Relaxed structures: MoP

Shear strain was applied to MoP between [1-100] and [11-20]. The strain is the decrease of the right angle between them, in hundredths of a radian. Only the atoms relaxed in the strained cells.

MoP (P-6m2), +1.12% shear strain between [1-100] and [11-20], relaxed in PBE (GPAW):
{"group": "Pm", "cell": {"a": 3.227, "b": 3.196, "c": 3.243, "beta": 119.52}, "sites": [["Mo", "1a", 0, 0, 0.0009], ["P", "1b", 0.3333, 0.5, 0.6658]]}

MoP (P-6m2), +2.25% shear strain between [1-100] and [11-20], relaxed in PBE (GPAW):
{"group": "Pm", "cell": {"a": 3.211, "b": 3.196, "c": 3.243, "beta": 119.03}, "sites": [["Mo", "1a", 0, 0, 0.0018], ["P", "1b", 0.3334, 0.5, 0.6648]]}

MoP (P-6m2), +3.38% shear strain between [1-100] and [11-20], relaxed in PBE (GPAW):
{"group": "Pm", "cell": {"a": 3.196, "b": 3.196, "c": 3.243, "beta": 118.54}, "sites": [["Mo", "1a", 0.0001, 0, 0.9973], ["P", "1b", 0.6666, 0.5, 0.3361]]}
